Relaxed structures: ScVAs3I3

Biaxial strain was applied to ScVAs3I3 in the (001) plane. Positive strain is tensile. Indices refer to the conventional cell of the ordered crystal (Pm). The atoms and the rest of the lattice relaxed, so that the only stress is the imposed one.

ScVAs3I3 (Pm), -2.4% biaxial strain in the (001) plane, spin-polarized, relaxed in PBE+D3(BJ) (VASP):
{"group": "Pm", "cell": {"a": 5.472, "b": 3.642, "c": 11.105, "beta": 103.36}, "sites": [["As", "1a", 0.2376, 0, 0.3743], ["As", "1b", 0.0146, 0.5, 0.1938], ["As", "1b", 0.5824, 0.5, 0.1986], ["I", "1a", 0.0012, 0, 0.992], ["I", "1a", 0.3653, 0, 0.7335], ["I", "1b", 0.7943, 0.5, 0.5896], ["Sc", "1a", 0.7442, 0, 0.3776], ["V", "1b", 0.2603, 0.5, 0.5406]]}

ScVAs3I3 (Pm), -1.2% biaxial strain in the (001) plane, spin-polarized, relaxed in PBE+D3(BJ) (VASP):
{"group": "Pm", "cell": {"a": 5.539, "b": 3.687, "c": 11.022, "beta": 103.74}, "sites": [["As", "1a", 0.2363, 0, 0.3752], ["As", "1b", 0.0152, 0.5, 0.1942], ["As", "1b", 0.5867, 0.5, 0.1976], ["I", "1a", 0.0018, 0, 0.9916], ["I", "1a", 0.3658, 0, 0.734], ["I", "1b", 0.7937, 0.5, 0.5896], ["Sc", "1a", 0.7432, 0, 0.3763], ["V", "1b", 0.2573, 0.5, 0.5415]]}

ScVAs3I3 (Pm), +1.2% biaxial strain in the (001) plane, spin-polarized, relaxed in PBE+D3(BJ) (VASP):
{"group": "Pm", "cell": {"a": 5.674, "b": 3.776, "c": 10.83, "beta": 104.54}, "sites": [["As", "1a", 0.2341, 0, 0.3774], ["As", "1b", 0.0157, 0.5, 0.1946], ["As", "1b", 0.595, 0.5, 0.1952], ["I", "1a", 0.0038, 0, 0.9899], ["I", "1a", 0.3679, 0, 0.7351], ["I", "1b", 0.7936, 0.5, 0.5906], ["Sc", "1a", 0.7414, 0, 0.374], ["V", "1b", 0.2486, 0.5, 0.5431]]}

ScVAs3I3 (Pm), +2.4% biaxial strain in the (001) plane, spin-polarized, relaxed in PBE+D3(BJ) (VASP):
{"group": "Pm", "cell": {"a": 5.741, "b": 3.821, "c": 10.722, "beta": 104.96}, "sites": [["As", "1a", 0.2327, 0, 0.3792], ["As", "1b", 0.0159, 0.5, 0.1948], ["As", "1b", 0.5989, 0.5, 0.1937], ["I", "1a", 0.0052, 0, 0.9887], ["I", "1a", 0.3696, 0, 0.7358], ["I", "1b", 0.7944, 0.5, 0.5913], ["Sc", "1a", 0.7402, 0, 0.3728], ["V", "1b", 0.243, 0.5, 0.5439]]}

ScVAs3I3 (Pm), +2.4% biaxial strain in the (001) plane, other dimensions held, spin-polarized, relaxed in PBE+D3(BJ) (VASP):
{"group": "Pm", "cell": {"a": 5.741, "b": 3.821, "c": 10.944, "beta": 104.48}, "sites": [["As", "1a", 0.2329, 0, 0.3791], ["As", "1b", 0.0179, 0.5, 0.1969], ["As", "1b", 0.6021, 0.5, 0.1981], ["I", "1a", 0.0044, 0, 0.9944], ["I", "1a", 0.3656, 0, 0.7301], ["I", "1b", 0.7926, 0.5, 0.587], ["Sc", "1a", 0.7411, 0, 0.3732], ["V", "1b", 0.2435, 0.5, 0.5411]]}
